Tetragonal Zr5SiN8 from first principles

This crystal was derived from Ge5SiN8 (I-4; itself made from Ge3N4 by substitution) by replacing Ge by Zr.

Method
PBE: plane-wave DFT (VASP), gave the structure
HSE06@PBE: hybrid DFT (GPAW), at the PBE geometry
PET-OMat-S: machine-learned potential, relaxed for itself

Computing times, on virtual CPUs of a shared server
Method | k-points | One run
PBE (VASP) | 5×5×5 | not given
HSE06@PBE (GPAW) | 3×3×3 | 3.6 min on 4 CPUs
PET-OMat-S | n/a | under 1 s on 1 CPU
One run is the wall time to compute the 14-atom cell from scratch, at fixed geometry with those k-points, plus any analysis of its bands, orbitals and charges, which differs between methods.

A machine-learned potential finds that this structure, once disturbed, distorts and gains at least 30 meV per atom. The HSE06@PBE k-mesh misses a band edge, which was reached by a step of 0.15 eV along the PBE bands.

Structure
The crystal is tetragonal (I-4). Its primitive cell in POSCAR format:
Zr5SiN8
1.0
-3.7526 -3.7526 3.3796
3.7526 3.7526 3.3796
-3.7526 3.7526 -3.3796
N Si Zr
8 1 5
Direct
0.085 0.8507 0.7131
0.5984 0.3492 0.1751
0.5767 0.4016 0.7508
0.6508 0.8259 0.2492
0.1493 0.8624 0.2343
0.1741 0.4233 0.8249
0.6281 0.915 0.7657
0.1376 0.3719 0.2869
0.5 0.5 0
0.378 0.9331 0.0625
0.25 0.75 0.5
0.8706 0.3155 0.9375
0.0669 0.1294 0.4449
0.6845 0.622 0.5551

Properties
Band gap (eV): PBE gives 1.53, HSE06@PBE gives 2.50
Formation energy (eV/atom): PBE gives −1.295, PET-OMat-S gives −1.365
Volume per atom (Å³): PBE gives 13.60, PET-OMat-S gives 13.66
Bulk modulus (GPa): PET-OMat-S gives 110

In PBE the gap is nearly direct; the valence edge is mainly N p; the conduction edge is mainly Zr d and N p.

Stability
At 0 K, PET-OMat-S finds no imaginary vibration at the zone centre.